Computed properties of NiGaAs (P4/nmm)

NiGaAs was built from NiZnAs (P4/nmm) by replacing Zn by Ga.

r2SCAN: meta-GGA DFT, gave the structure
HSE06: hybrid DFT, relaxed for itself

Computing times, on virtual CPUs of a shared AMD EPYC server
Method | k-points | One run
r2SCAN | 10×10×7 | 46 s on 1 CPU
r2SCAN (second run) | 10×10×7 | 30 s on 1 CPU
HSE06 | 8×8×6 | 83 s on 4 CPUs
PBEsol+DMFT (w2dynamics) | 10×10×8 | not given
One run is the wall time to compute the 6-atom cell from scratch, at fixed geometry with those k-points, plus any analysis of its bands, orbitals and charges, which differs between methods. DMFT's k-points and times are for primitive cells, which can have fewer atoms, and one run covers its bands and all the iterations of its loop.

A machine-learned potential finds that this structure, once disturbed, distorts and gains at least 35 meV per atom. The properties listed below are for a state with no moment on Ni. The plasma energy is the unscreened one, from the bands' slopes on the Fermi surface, which was sampled on a fine grid of its own, and not on the k-mesh. It is not the plasmon's energy, which is shifted by transitions between bands. Among metals that have been measured, Drude fits to optical data mostly come within 10% of such values for simple and noble metals. They are up to about 40% lower for transition metals and their compounds, and lower still for strongly correlated ones. The mean over directions is a root mean square. The product ρλ of resistivity and mean free path follows from the Fermi surface alone, which was sampled on a fine grid of its own, and not on the k-mesh. It assumes one mean free path λ for all electrons, and gives neither ρ nor λ by itself. The smaller it is, the less resistivity a thin film's or wire's surfaces add. As a guide to real films it is rough: among metals that have been measured, fits to resistivity against thickness match it for some, and are larger for most, at times tenfold. The mean over directions is a harmonic one. HSE06 tends to make a metal's bands too wide and its moments too large, so a GGA is often nearer to measurement.

Tetragonal, P4/nmm (No. 129, origin choice 1), with a = 4.091 Å, c = 5.423 Å
Ni 2a (0, 0, 0)
Ga 2c (1/2, 0, 0.273)
As 2c (0, 1/2, 0.264)

Formation energy (eV/atom): r2SCAN gives −0.166, HSE06 gives −0.246
Volume per atom (Å³): r2SCAN gives 15.13, HSE06 gives 15.01
Drude plasma energy (mean over directions), in eV: r2SCAN gives 4.45
Resistivity times mean free path, ρλ (mean over directions), in 10⁻¹⁶ Ω m²: r2SCAN gives 13.6

It has no band gap in r2SCAN. It has none in HSE06 either. Dynamical mean-field theory (PBEsol+DMFT in w2dynamics; U = 8.5 eV and J = 0.93 eV on Ni d; a static U of 2 eV on As p) describes the paramagnet at 600 K. Such results depend on U and J, and some true Mott insulators stay metals. The paramagnet is a Fermi liquid. It has a mass enhancement of 1.1 and no large unscreened d moment.

At 0 K, PBEsol in a DFT program finds a vibration that is very soft or unstable.